Orthorhombic Lu4Pd3PtP4 from first principles

Lu4Pd3PtP4 was built from LuPtP (P-6m2) by replacing 75% of the Pt by Pd in an ordered pattern.

How was it computed?
r2SCAN: meta-GGA DFT, gave the structure
HSE06: hybrid DFT, relaxed for itself
PBEsol: plane-wave DFT, relaxed for itself

Computing times, on virtual CPUs of a shared Intel Xeon server
Method | k-points | One run
r2SCAN | 7×7×7 | 5 min on 2 CPUs
PBEsol | 7×7×7 | 5.4 min on 1 CPU
HSE06 | 7×7×7 | 3.4 min on 16 CPUs
One run is the wall time to compute the 12-atom cell from scratch, at fixed geometry with those k-points, plus any analysis of its bands, orbitals and charges, which differs between methods.

The formation energy's elemental references include orthorhombic P. HSE06 tends to make a metal's bands too wide and its moments too large, so a GGA is often nearer to measurement. The density of states is a broadened average over interpolated bands, and can be 20% or more from the value at the Fermi level itself.

Where are the atoms?
{"space_group": "Fmm2 (No. 42)", "abc_angstrom": [7.514, 8.158, 14.127], "angles": [90, 90, 90], "sites": [["P", "8c", 0, 0.2495, 0.3331], ["P", "4a", 0, 0, 0.5835], ["P", "4a", 0, 0, 0.0837], ["Lu", "8d", 0.2512, 0, 0.2503], ["Lu", "8b", 0.25, 0.25, 0.4996], ["Pd", "4a", 0, 0, 0.4165], ["Pd", "8c", 0, 0.2494, 0.1667], ["Pt", "4a", 0, 0, 0.9168]]}

What is known of its stability?
At 0 K, r2SCAN finds no imaginary vibration at the zone centre, though the machine-learned potential SevenNet-0 finds it unstable, with imaginary vibration at the zone centre (down to 35i cm⁻¹).

What does the calculation predict?
Property | r2SCAN | HSE06 | PBEsol
Formation energy (eV/atom) | −1.319 | −1.395 | −1.247
Volume per atom (Å³) | 18.04 | 18.12 | 17.59
Bulk modulus (GPa) | n/a | n/a | 133
Density of states within 0.4 eV of E_F (states/eV per atom) | 0.34 | 0.28 | 0.38
Shear modulus (GPa) | n/a | n/a | 48

It has no band gap in r2SCAN. It has none in HSE06 either.